Relaxed structures: SnO2

In SnO2, one O atom in 20 was replaced by F, P or As. All runs used one cell of 30 atoms, in which the atoms and the lattice relaxed.

F substituting for O in SnO2 (I41/amd), 1 in 20, relaxed in PBEsol (Quantum ESPRESSO):
30
Lattice="-5.7137 -5.2211 -2.8663 -5.7137 5.2211 -2.8663 2.8412 -5.2211 -5.7013" pbc="T T T"
O -7.212 -5.814 -10.043
Sn -5.733 -5.215 -8.564
O -5.728 -3.109 -8.588
O -8.584 -2.09 -8.554
O -7.15 -4.695 -7.15
Sn -7.15 -2.586 -7.15
O -7.15 -0.487 -7.15
Sn -4.279 -7.798 -7.105
O -4.28 -5.7 -7.145
O -1.38 -4.737 -7.09
O -4.296 0.538 -7.146
Sn -1.349 -2.657 -7.046
O -2.881 -3.11 -5.755
Sn -2.866 -5.213 -5.706
O -8.572 -3.109 -5.712
O -5.716 -2.09 -5.746
Sn -5.72 0.008 -5.728
O -5.705 2.111 -5.679
O -0.005 -2.082 -5.644
Sn -7.237 2.564 -4.388
O -4.29 -4.683 -4.287
Sn -4.307 -2.577 -4.329
O -4.306 -0.479 -4.289
O -7.206 0.484 -4.344
Sn -5.714 -5.13 -2.866
O -5.714 -3.059 -2.866
O -2.868 -2.082 -2.924
Sn -2.853 0.006 -2.87
F -5.714 2.896 -2.866
O -1.374 -0.593 -1.391

P substituting for O in SnO2 (I41/amd), 1 in 20, spin-polarized, relaxed in PBEsol (Quantum ESPRESSO):
30
Lattice="-5.8368 -5.1341 -3.0056 -5.8368 5.1341 -3.0056 2.7923 -5.1341 -5.7587" pbc="T T T"
O -7.358 -5.632 -10.173
O -6.007 -3.022 -8.872
Sn -5.891 -5.095 -8.789
O -8.875 -2.068 -8.794
O -5.77 -7.173 -8.735
O -4.369 -5.563 -7.361
O -7.359 -4.63 -7.388
Sn -7.359 -2.543 -7.388
O -7.359 -0.491 -7.388
Sn -4.389 -7.668 -7.285
O -4.426 0.511 -7.295
O -1.426 -4.673 -7.12
Sn -1.344 -2.567 -7.026
O -5.843 -2.068 -5.981
O -8.711 -3.022 -5.903
Sn -5.904 0.011 -5.944
Sn -2.977 -5.123 -5.826
O -2.902 -3.039 -5.72
O -7.456 0.462 -4.65
Sn -7.537 2.567 -4.744
O -4.456 -4.623 -4.474
Sn -4.493 -2.534 -4.485
O -4.513 -0.429 -4.409
O -5.837 -3.082 -3.006
O -0.142 -3.039 -3.044
O -3.111 -2.039 -3.035
Sn -2.99 0.04 -2.981
P -5.837 2.624 -3.006
Sn -5.837 5.094 -3.006
O -1.524 -0.497 -1.597

As substituting for O in SnO2 (I41/amd), 1 in 20, spin-polarized, relaxed in PBEsol (Quantum ESPRESSO):
30
Lattice="-5.8647 -5.1289 -3.0382 -5.8647 5.1289 -3.0382 2.781 -5.1289 -5.7728" pbc="T T T"
O -7.407 -5.63 -10.219
O -6.055 -3.008 -8.934
O -8.931 -2.063 -8.857
O -5.787 -7.156 -8.78
Sn -5.931 -5.08 -8.841
O -4.392 -5.546 -7.407
O -7.407 -4.618 -7.444
Sn -7.407 -2.532 -7.444
O -7.407 -0.484 -7.444
Sn -4.412 -7.655 -7.324
O -4.458 0.512 -7.334
O -1.436 -4.668 -7.133
Sn -1.34 -2.556 -7.019
O -8.758 -3.008 -5.954
O -5.882 -2.063 -6.03
Sn -5.945 0.014 -5.995
Sn -3.004 -5.114 -5.854
O -2.921 -3.028 -5.737
Sn -7.609 2.573 -4.83
O -7.513 0.461 -4.716
O -4.49 -4.617 -4.516
Sn -4.536 -2.526 -4.525
O -4.556 -0.417 -4.442
O -0.163 -3.028 -3.074
O -3.162 -2.027 -3.069
O -5.865 -3.087 -3.038
Sn -3.018 0.049 -3.008
As -5.865 2.495 -3.038
Sn -5.865 5.071 -3.038
O -1.541 -0.501 -1.63

As substituting for O in SnO2 (I41/amd), 1 in 20, spin-polarized, relaxed in r2SCAN (VASP):
30
Lattice="-5.8441 -5.1097 -3.0235 -5.8441 5.1097 -3.0235 2.7697 -5.1097 -5.7419" pbc="T T T"
O -7.384 -5.602 -10.173
O -6.071 -2.999 -8.914
Sn -5.917 -5.064 -8.8
O -8.913 -2.065 -8.805
O -5.774 -7.136 -8.738
O -4.389 -5.515 -7.362
O -7.381 -4.615 -7.406
Sn -7.381 -2.529 -7.406
O -7.381 -0.484 -7.406
Sn -4.408 -7.622 -7.287
O -4.45 0.509 -7.304
O -1.44 -4.666 -7.103
Sn -1.338 -2.552 -6.992
O -5.849 -2.065 -6.008
Sn -5.926 0.012 -5.967
O -8.692 -2.999 -5.898
Sn -2.992 -5.097 -5.822
O -2.895 -3.015 -5.695
Sn -7.58 2.558 -4.797
O -7.479 0.444 -4.686
O -4.468 -4.601 -4.485
Sn -4.511 -2.512 -4.502
O -4.53 -0.405 -4.427
O -0.179 -3.015 -3.071
O -3.144 -2.026 -3.051
O -5.844 -3.056 -3.023
Sn -3.002 0.045 -2.989
As -5.844 2.515 -3.023
Sn -5.844 5.068 -3.023
O -1.534 -0.492 -1.616
